Relaxed structures: BaAuP

A uniaxial stress strained BaAuP along [0001]. Positive strain is tensile. Indices refer to the conventional cell of the ordered crystal (P-6m2). The atoms and the rest of the lattice relaxed, so that the only stress is the imposed one.

BaAuP (P-6m2), relaxed in LDA (SIESTA):
{"group": "P-6m2", "cell": {"a": 4.34, "c": 13.481}, "sites": [["Au", "1d", "1/3", "2/3", 0.5], ["Au", "2i", "2/3", "1/3", 0.1666], ["Ba", "1a", 0, 0, 0], ["Ba", "2g", 0, 0, 0.3335], ["P", "1f", "2/3", "1/3", 0.5], ["P", "2h", "1/3", "2/3", 0.1677]]}

BaAuP (P-6m2), +0.5% uniaxial strain along [0001], relaxed in r2SCAN (VASP):
{"group": "P-6m2", "cell": {"a": 4.411, "c": 13.783}, "sites": [["Au", "1d", "1/3", "2/3", 0.5], ["Au", "2i", "2/3", "1/3", 0.1662], ["Ba", "1a", 0, 0, 0], ["Ba", "2g", 0, 0, 0.3337], ["P", "1f", "2/3", "1/3", 0.5], ["P", "2h", "1/3", "2/3", 0.1678]]}

BaAuP (P-6m2), +0.5% uniaxial strain along [0001], relaxed in PBEsol (Quantum ESPRESSO):
{"group": "P-6m2", "cell": {"a": 4.356, "c": 13.659}, "sites": [["Au", "1d", "1/3", "2/3", 0.5], ["Au", "2i", "2/3", "1/3", 0.1666], ["Ba", "1a", 0, 0, 0], ["Ba", "2g", 0, 0, 0.3336], ["P", "1f", "2/3", "1/3", 0.5], ["P", "2h", "1/3", "2/3", 0.1674]]}

BaAuP (P-6m2), +0.5% uniaxial strain along [0001], relaxed in LDA (SIESTA):
{"group": "P-6m2", "cell": {"a": 4.335, "c": 13.548}, "sites": [["Au", "1d", "1/3", "2/3", 0.5], ["Au", "2i", "2/3", "1/3", 0.1666], ["Ba", "1a", 0, 0, 0], ["Ba", "2g", 0, 0, 0.3336], ["P", "1f", "2/3", "1/3", 0.5], ["P", "2h", "1/3", "2/3", 0.1676]]}

BaAuP (P-6m2), +1% uniaxial strain along [0001], relaxed in r2SCAN (VASP):
{"group": "P-6m2", "cell": {"a": 4.407, "c": 13.852}, "sites": [["Au", "1d", "1/3", "2/3", 0.5], ["Au", "2i", "2/3", "1/3", 0.1663], ["Ba", "1a", 0, 0, 0], ["Ba", "2g", 0, 0, 0.3337], ["P", "1f", "2/3", "1/3", 0.5], ["P", "2h", "1/3", "2/3", 0.1677]]}

BaAuP (P-6m2), +1% uniaxial strain along [0001], relaxed in PBEsol (Quantum ESPRESSO):
{"group": "P-6m2", "cell": {"a": 4.352, "c": 13.727}, "sites": [["Au", "1d", "1/3", "2/3", 0.5], ["Au", "2i", "2/3", "1/3", 0.1666], ["Ba", "1a", 0, 0, 0], ["Ba", "2g", 0, 0, 0.3335], ["P", "1f", "2/3", "1/3", 0.5], ["P", "2h", "1/3", "2/3", 0.1673]]}

BaAuP (P-6m2), +1% uniaxial strain along [0001], relaxed in LDA (SIESTA):
{"group": "P-6m2", "cell": {"a": 4.33, "c": 13.616}, "sites": [["Au", "1d", "1/3", "2/3", 0.5], ["Au", "2i", "2/3", "1/3", 0.1666], ["Ba", "1a", 0, 0, 0], ["Ba", "2g", 0, 0, 0.3336], ["P", "1f", "2/3", "1/3", 0.5], ["P", "2h", "1/3", "2/3", 0.1675]]}

BaAuP (P-6m2), +1.5% uniaxial strain along [0001], relaxed in r2SCAN (VASP):
{"group": "P-6m2", "cell": {"a": 4.402, "c": 13.92}, "sites": [["Au", "1d", "1/3", "2/3", 0.5], ["Au", "2i", "2/3", "1/3", 0.1663], ["Ba", "1a", 0, 0, 0], ["Ba", "2g", 0, 0, 0.3336], ["P", "1f", "2/3", "1/3", 0.5], ["P", "2h", "1/3", "2/3", 0.1676]]}

BaAuP (P-6m2), +1.5% uniaxial strain along [0001], relaxed in PBEsol (Quantum ESPRESSO):
{"group": "P-6m2", "cell": {"a": 4.347, "c": 13.795}, "sites": [["Au", "1d", "1/3", "2/3", 0.5], ["Au", "2i", "2/3", "1/3", 0.1665], ["Ba", "1a", 0, 0, 0], ["Ba", "2g", 0, 0, 0.3335], ["P", "1f", "2/3", "1/3", 0.5], ["P", "2h", "1/3", "2/3", 0.1672]]}

BaAuP (P-6m2), +1.5% uniaxial strain along [0001], relaxed in LDA (SIESTA):
{"group": "P-6m2", "cell": {"a": 4.326, "c": 13.683}, "sites": [["Au", "1d", "1/3", "2/3", 0.5], ["Au", "2i", "2/3", "1/3", 0.1667], ["Ba", "1a", 0, 0, 0], ["Ba", "2g", 0, 0, 0.3335], ["P", "1f", "2/3", "1/3", 0.5], ["P", "2h", "1/3", "2/3", 0.1674]]}

BaAuP (P-6m2), +1.5% uniaxial strain along [0001], other dimensions held, relaxed in r2SCAN (VASP):
{"group": "P-6m2", "cell": {"a": 4.416, "c": 13.92}, "sites": [["Au", "1d", "1/3", "2/3", 0.5], ["Au", "2i", "2/3", "1/3", 0.1663], ["Ba", "1a", 0, 0, 0], ["Ba", "2g", 0, 0, 0.3337], ["P", "1f", "2/3", "1/3", 0.5], ["P", "2h", "1/3", "2/3", 0.1677]]}

BaAuP (P-6m2), +1.5% uniaxial strain along [0001], other dimensions held, relaxed in PBEsol (Quantum ESPRESSO):
{"group": "P-6m2", "cell": {"a": 4.361, "c": 13.795}, "sites": [["Au", "1d", "1/3", "2/3", 0.5], ["Au", "2i", "2/3", "1/3", 0.1667], ["Ba", "1a", 0, 0, 0], ["Ba", "2g", 0, 0, 0.3336], ["P", "1f", "2/3", "1/3", 0.5], ["P", "2h", "1/3", "2/3", 0.1673]]}

BaAuP (P-6m2), +1.5% uniaxial strain along [0001], other dimensions held, relaxed in LDA (SIESTA):
{"group": "P-6m2", "cell": {"a": 4.34, "c": 13.683}, "sites": [["Au", "1d", "1/3", "2/3", 0.5], ["Au", "2i", "2/3", "1/3", 0.1666], ["Ba", "1a", 0, 0, 0], ["Ba", "2g", 0, 0, 0.3335], ["P", "1f", "2/3", "1/3", 0.5], ["P", "2h", "1/3", "2/3", 0.1675]]}
